Orthorhombic HfTiVSi2Ge from first principles

HfTiVSi2Ge was derived from Ti2VSi2Ge (Amm2; itself made from TiSi by substitution) by replacing 50% of the Ti by Hf in an ordered pattern.

The geometry is from PBEsol (our DFT code, 420 eV cutoff) under symmetry constraints. Values from the hybrid HSE06 (our DFT code), the machine-learned potential PET-OMat-S and r2SCAN (our DFT code) follow a separate relaxation.

Computing times, on virtual CPUs of a shared AMD EPYC server
Method | k-points | One run
PBEsol (our DFT code) | 8×7×3 | 57 s on 1 CPU
r2SCAN (our DFT code) | 8×7×3 | 62 s on 1 CPU
TM (VASP) | 8×7×3 | not given
HSE06 (our DFT code) | 8×7×3 | 3 min on 6 CPUs
PET-OMat-S | n/a | under 1 s on 1 CPU
One run is the wall time to compute the 12-atom cell from scratch, at fixed geometry with those k-points, plus any analysis of its bands, orbitals and charges, which differs between methods.

A machine-learned potential finds that this structure, once disturbed, distorts and gains at least 222 meV per atom. HSE06 tends to make a metal's bands too wide and its moments too large, so a GGA is often nearer to measurement. The density of states is a broadened average over interpolated bands, and can be 20% or more from the value at the Fermi level itself.

{"space_group": "Pmmn (No. 59, origin choice 1)", "abc_angstrom": [3.637, 4.401, 11.216], "angles": [90, 90, 90], "sites": [["Si", "2a", 0, 0, 0.8487], ["Si", "2a", 0, 0, 0.1488], ["Hf", "2b", 0.5, 0, 0.3194], ["Ti", "2b", 0, 0.5, 0.3211], ["V", "2b", 0.5, 0, 0.0031], ["Ge", "2a", 0, 0, 0.5031]]}

At 0 K, PBEsol finds it unstable, with imaginary vibration at the zone centre (down to 29i cm⁻¹).

Formation energy (eV/atom): PBEsol gives −0.444, HSE06 gives −0.401, PET-OMat-S gives −0.367, r2SCAN gives −0.364
Volume per atom (Å³): PBEsol gives 14.96, HSE06 gives 15.31, PET-OMat-S gives 15.64, r2SCAN gives 15.28
Density of states within 0.4 eV of E_F (states/eV per atom): PBEsol gives 0.70, HSE06 gives 0.45, r2SCAN gives 0.62

It has no band gap in PBEsol, and the states at the Fermi level are mainly V d and Ti d. It has none in HSE06 either.